Relaxed structures: CaMg3Se4

Hydrostatic pressure was applied to CaMg3Se4. The atoms and the lattice relaxed at each pressure.

CaMg3Se4 (Cm), relaxed in TM (VASP):
{"group": "Cm", "cell": {"a": 15.553, "b": 4.314, "c": 7.626, "beta": 119.25}, "sites": [["Ca", "2a", 0.0109, 0, 0.3441], ["Mg", "2a", 0.246, 0, 0.9189], ["Mg", "2a", 0.2576, 0.5, 0.4179], ["Mg", "2a", 0.4953, 0, 0.8318], ["Se", "2a", 0.056, 0, 0.7454], ["Se", "2a", 0.0707, 0.5, 0.2087], ["Se", "2a", 0.3032, 0, 0.6431], ["Se", "2a", 0.3035, 0.5, 0.1332]]}

CaMg3Se4 (Cm), relaxed in HSE06 (our DFT code):
{"group": "Cm", "cell": {"a": 15.786, "b": 4.335, "c": 7.574, "beta": 118.37}, "sites": [["Ca", "2a", 0.4974, 0.5, 0.3266], ["Mg", "2a", 0.0004, 0.5, 0.8373], ["Mg", "2a", 0.2434, 0, 0.9084], ["Mg", "2a", 0.2558, 0.5, 0.425], ["Se", "2a", 0.1902, 0.5, 0.0296], ["Se", "2a", 0.2, 0, 0.5302], ["Se", "2a", 0.4275, 0, 0.0729], ["Se", "2a", 0.4422, 0.5, 0.627]]}

CaMg3Se4 (Cm), relaxed in HSEsol (VASP):
{"group": "Cm", "cell": {"a": 15.613, "b": 4.304, "c": 7.539, "beta": 118.63}, "sites": [["Ca", "2a", 0.4955, 0.5, 0.3251], ["Mg", "2a", 0.0013, 0.5, 0.8382], ["Mg", "2a", 0.2426, 0, 0.9067], ["Mg", "2a", 0.2555, 0.5, 0.4256], ["Se", "2a", 0.1918, 0.5, 0.0318], ["Se", "2a", 0.1994, 0, 0.5295], ["Se", "2a", 0.4276, 0, 0.0712], ["Se", "2a", 0.4431, 0.5, 0.6287]]}

CaMg3Se4 (Cm), relaxed in LDA (CP2K):
{"group": "Cm", "cell": {"a": 15.661, "b": 4.294, "c": 7.523, "beta": 118.55}, "sites": [["Ca", "2a", 0.496, 0.5, 0.3257], ["Mg", "2a", 0.0018, 0.5, 0.8394], ["Mg", "2a", 0.2427, 0, 0.9062], ["Mg", "2a", 0.2558, 0.5, 0.4259], ["Se", "2a", 0.1914, 0.5, 0.031], ["Se", "2a", 0.1975, 0, 0.5271], ["Se", "2a", 0.4283, 0, 0.075], ["Se", "2a", 0.4432, 0.5, 0.6264]]}

CaMg3Se4 (Cm), at 1 GPa, relaxed in r2SCAN (our DFT code):
{"group": "Cm", "cell": {"a": 13.829, "b": 4.545, "c": 8.108, "beta": 125.9}, "sites": [["Ca", "2a", 0.0304, 0, 0.6927], ["Mg", "2a", 0.0304, 0.5, 0.1972], ["Mg", "2a", 0.2792, 0.5, 0.1138], ["Mg", "2a", 0.2811, 0, 0.6158], ["Se", "2a", 0.0305, 0.5, 0.8849], ["Se", "2a", 0.0305, 0, 0.3486], ["Se", "2a", 0.2749, 0.5, 0.4395], ["Se", "2a", 0.2861, 0, 0.9507]]}

CaMg3Se4 (Cm), at 1 GPa, relaxed in PBEsol (our DFT code):
{"group": "Cm", "cell": {"a": 13.744, "b": 4.527, "c": 8.093, "beta": 126.06}, "sites": [["Ca", "2a", 0.0304, 0, 0.3679], ["Mg", "2a", 0.0304, 0.5, 0.8635], ["Mg", "2a", 0.2794, 0.5, 0.4448], ["Mg", "2a", 0.2814, 0, 0.9468], ["Se", "2a", 0.0304, 0.5, 0.1767], ["Se", "2a", 0.0304, 0, 0.7109], ["Se", "2a", 0.2745, 0.5, 0.1104], ["Se", "2a", 0.2863, 0, 0.6221]]}

CaMg3Se4 (Cm), at 1 GPa, relaxed in LDA (VASP):
{"group": "Cm", "cell": {"a": 13.611, "b": 4.479, "c": 8.029, "beta": 126.11}, "sites": [["Ca", "2a", 0.4696, 0.5, 0.6317], ["Mg", "2a", 0.2185, 0.5, 0.053], ["Mg", "2a", 0.2208, 0, 0.5555], ["Mg", "2a", 0.4697, 0, 0.1368], ["Se", "2a", 0.2136, 0.5, 0.3775], ["Se", "2a", 0.2255, 0, 0.8893], ["Se", "2a", 0.4694, 0.5, 0.2891], ["Se", "2a", 0.4697, 0, 0.8239]]}

CaMg3Se4 (Cm), at 1 GPa, relaxed in TM (VASP):
{"group": "Cm", "cell": {"a": 13.792, "b": 4.49, "c": 8.133, "beta": 126.13}, "sites": [["Ca", "2a", 0.4696, 0.5, 0.631], ["Mg", "2a", 0.2183, 0.5, 0.0533], ["Mg", "2a", 0.2208, 0, 0.5558], ["Mg", "2a", 0.4696, 0, 0.1366], ["Se", "2a", 0.2132, 0.5, 0.376], ["Se", "2a", 0.2261, 0, 0.8888], ["Se", "2a", 0.4696, 0, 0.8264], ["Se", "2a", 0.4696, 0.5, 0.2889]]}

CaMg3Se4 (Cm), at 1 GPa, relaxed in HSE06 (our DFT code):
{"group": "Cm", "cell": {"a": 13.831, "b": 4.555, "c": 8.102, "beta": 125.85}, "sites": [["Ca", "2a", 0.0304, 0, 0.6929], ["Mg", "2a", 0.0305, 0.5, 0.1973], ["Mg", "2a", 0.2794, 0.5, 0.1139], ["Mg", "2a", 0.2814, 0, 0.616], ["Se", "2a", 0.0303, 0, 0.3478], ["Se", "2a", 0.0304, 0.5, 0.8847], ["Se", "2a", 0.2746, 0.5, 0.4395], ["Se", "2a", 0.2862, 0, 0.9511]]}

CaMg3Se4 (Cm), at 1 GPa, relaxed in HSEsol (VASP):
{"group": "Cm", "cell": {"a": 13.717, "b": 4.516, "c": 8.061, "beta": 125.97}, "sites": [["Ca", "2a", 0.4696, 0.5, 0.6317], ["Mg", "2a", 0.2185, 0.5, 0.0531], ["Mg", "2a", 0.2207, 0, 0.5555], ["Mg", "2a", 0.4696, 0, 0.1366], ["Se", "2a", 0.2136, 0.5, 0.3782], ["Se", "2a", 0.2256, 0, 0.89], ["Se", "2a", 0.4695, 0.5, 0.2874], ["Se", "2a", 0.4697, 0, 0.8244]]}

CaMg3Se4 (Cm), at 2 GPa, relaxed in r2SCAN (our DFT code):
{"group": "Cm", "cell": {"a": 13.76, "b": 4.503, "c": 8.079, "beta": 125.95}, "sites": [["Ca", "2a", 0.0306, 0, 0.6924], ["Mg", "2a", 0.0303, 0.5, 0.1972], ["Mg", "2a", 0.2791, 0.5, 0.114], ["Mg", "2a", 0.2813, 0, 0.6161], ["Se", "2a", 0.0304, 0, 0.3493], ["Se", "2a", 0.0305, 0.5, 0.8854], ["Se", "2a", 0.2748, 0.5, 0.4387], ["Se", "2a", 0.2862, 0, 0.9501]]}

CaMg3Se4 (Cm), at 2 GPa, relaxed in PBEsol (our DFT code):
{"group": "Cm", "cell": {"a": 13.683, "b": 4.475, "c": 8.08, "beta": 126.18}, "sites": [["Ca", "2a", 0.0304, 0, 0.6923], ["Mg", "2a", 0.0306, 0.5, 0.1974], ["Mg", "2a", 0.2792, 0.5, 0.1142], ["Mg", "2a", 0.2814, 0, 0.6164], ["Se", "2a", 0.0303, 0.5, 0.8851], ["Se", "2a", 0.0304, 0, 0.3511], ["Se", "2a", 0.2745, 0.5, 0.4374], ["Se", "2a", 0.2863, 0, 0.9494]]}

CaMg3Se4 (Cm), at 2 GPa, relaxed in LDA (VASP):
{"group": "Cm", "cell": {"a": 13.563, "b": 4.429, "c": 8.016, "beta": 126.23}, "sites": [["Ca", "2a", 0.0304, 0, 0.6921], ["Mg", "2a", 0.0303, 0.5, 0.1971], ["Mg", "2a", 0.2794, 0.5, 0.1145], ["Mg", "2a", 0.2816, 0, 0.6166], ["Se", "2a", 0.0303, 0.5, 0.8854], ["Se", "2a", 0.0305, 0, 0.3515], ["Se", "2a", 0.2744, 0.5, 0.437], ["Se", "2a", 0.2863, 0, 0.9491]]}

CaMg3Se4 (Cm), at 2 GPa, relaxed in TM (VASP):
{"group": "Cm", "cell": {"a": 13.739, "b": 4.433, "c": 8.134, "beta": 126.3}, "sites": [["Ca", "2a", 0.0304, 0, 0.3696], ["Mg", "2a", 0.0304, 0.5, 0.8637], ["Mg", "2a", 0.2791, 0.5, 0.4437], ["Mg", "2a", 0.2817, 0, 0.9464], ["Se", "2a", 0.0304, 0.5, 0.1722], ["Se", "2a", 0.0304, 0, 0.7095], ["Se", "2a", 0.274, 0.5, 0.1126], ["Se", "2a", 0.2868, 0, 0.6255]]}

CaMg3Se4 (Cm), at 2 GPa, relaxed in HSE06 (our DFT code):
{"group": "Cm", "cell": {"a": 13.76, "b": 4.514, "c": 8.075, "beta": 125.93}, "sites": [["Ca", "2a", 0.0304, 0, 0.3685], ["Mg", "2a", 0.0304, 0.5, 0.8635], ["Mg", "2a", 0.2792, 0.5, 0.4444], ["Mg", "2a", 0.2815, 0, 0.9467], ["Se", "2a", 0.0304, 0.5, 0.1754], ["Se", "2a", 0.0304, 0, 0.7123], ["Se", "2a", 0.2746, 0.5, 0.1103], ["Se", "2a", 0.2863, 0, 0.6221]]}

CaMg3Se4 (Cm), at 2 GPa, relaxed in HSEsol (VASP):
{"group": "Cm", "cell": {"a": 13.656, "b": 4.471, "c": 8.04, "beta": 126.07}, "sites": [["Ca", "2a", 0.0304, 0, 0.6921], ["Mg", "2a", 0.0304, 0.5, 0.1973], ["Mg", "2a", 0.2793, 0.5, 0.1142], ["Mg", "2a", 0.2814, 0, 0.6163], ["Se", "2a", 0.0302, 0.5, 0.8856], ["Se", "2a", 0.0306, 0, 0.3495], ["Se", "2a", 0.2746, 0.5, 0.4381], ["Se", "2a", 0.2864, 0, 0.9501]]}

CaMg3Se4 (Cm), at 3 GPa, relaxed in r2SCAN (our DFT code):
{"group": "Cm", "cell": {"a": 13.705, "b": 4.456, "c": 8.07, "beta": 126.07}, "sites": [["Ca", "2a", 0.0304, 0, 0.3693], ["Mg", "2a", 0.0303, 0.5, 0.8636], ["Mg", "2a", 0.2791, 0.5, 0.4439], ["Mg", "2a", 0.2815, 0, 0.9463], ["Se", "2a", 0.0304, 0.5, 0.1743], ["Se", "2a", 0.0305, 0, 0.7107], ["Se", "2a", 0.2747, 0.5, 0.1119], ["Se", "2a", 0.2862, 0, 0.6232]]}

CaMg3Se4 (Cm), at 3 GPa, relaxed in PBEsol (our DFT code):
{"group": "Cm", "cell": {"a": 13.635, "b": 4.42, "c": 8.079, "beta": 126.33}, "sites": [["Ca", "2a", 0.0304, 0, 0.6917], ["Mg", "2a", 0.0304, 0.5, 0.197], ["Mg", "2a", 0.2792, 0.5, 0.1145], ["Mg", "2a", 0.2815, 0, 0.6168], ["Se", "2a", 0.0304, 0, 0.3526], ["Se", "2a", 0.0304, 0.5, 0.8867], ["Se", "2a", 0.2745, 0.5, 0.4361], ["Se", "2a", 0.2863, 0, 0.9478]]}

CaMg3Se4 (Cm), at 3 GPa, relaxed in LDA (VASP):
{"group": "Cm", "cell": {"a": 13.523, "b": 4.371, "c": 8.026, "beta": 126.4}, "sites": [["Ca", "2a", 0.0305, 0, 0.6915], ["Mg", "2a", 0.0304, 0.5, 0.1969], ["Mg", "2a", 0.2792, 0.5, 0.1147], ["Mg", "2a", 0.2816, 0, 0.617], ["Se", "2a", 0.0304, 0.5, 0.8871], ["Se", "2a", 0.0304, 0, 0.3531], ["Se", "2a", 0.2744, 0.5, 0.4355], ["Se", "2a", 0.2864, 0, 0.9475]]}

CaMg3Se4 (Cm), at 3 GPa, relaxed in TM (VASP):
{"group": "Cm", "cell": {"a": 13.685, "b": 4.384, "c": 8.128, "beta": 126.43}, "sites": [["Ca", "2a", 0.4699, 0.5, 0.6303], ["Mg", "2a", 0.218, 0.5, 0.0536], ["Mg", "2a", 0.2207, 0, 0.5564], ["Mg", "2a", 0.4698, 0, 0.1363], ["Se", "2a", 0.2133, 0.5, 0.3733], ["Se", "2a", 0.2261, 0, 0.8863], ["Se", "2a", 0.4695, 0, 0.8288], ["Se", "2a", 0.4696, 0.5, 0.2918]]}

CaMg3Se4 (Cm), at 3 GPa, relaxed in HSE06 (our DFT code):
{"group": "Cm", "cell": {"a": 13.7, "b": 4.47, "c": 8.059, "beta": 126.03}, "sites": [["Ca", "2a", 0.4696, 0.5, 0.6311], ["Mg", "2a", 0.2184, 0.5, 0.0533], ["Mg", "2a", 0.2209, 0, 0.5558], ["Mg", "2a", 0.4696, 0, 0.1365], ["Se", "2a", 0.2137, 0.5, 0.3771], ["Se", "2a", 0.2255, 0, 0.8888], ["Se", "2a", 0.4695, 0.5, 0.2886], ["Se", "2a", 0.4697, 0, 0.8256]]}

CaMg3Se4 (Cm), at 3 GPa, relaxed in HSEsol (VASP):
{"group": "Cm", "cell": {"a": 13.606, "b": 4.419, "c": 8.04, "beta": 126.21}, "sites": [["Ca", "2a", 0.4696, 0.5, 0.6306], ["Mg", "2a", 0.2182, 0.5, 0.0534], ["Mg", "2a", 0.2208, 0, 0.5561], ["Mg", "2a", 0.47, 0, 0.1368], ["Se", "2a", 0.214, 0.5, 0.3765], ["Se", "2a", 0.2253, 0, 0.8875], ["Se", "2a", 0.4693, 0.5, 0.2896], ["Se", "2a", 0.4696, 0, 0.8264]]}
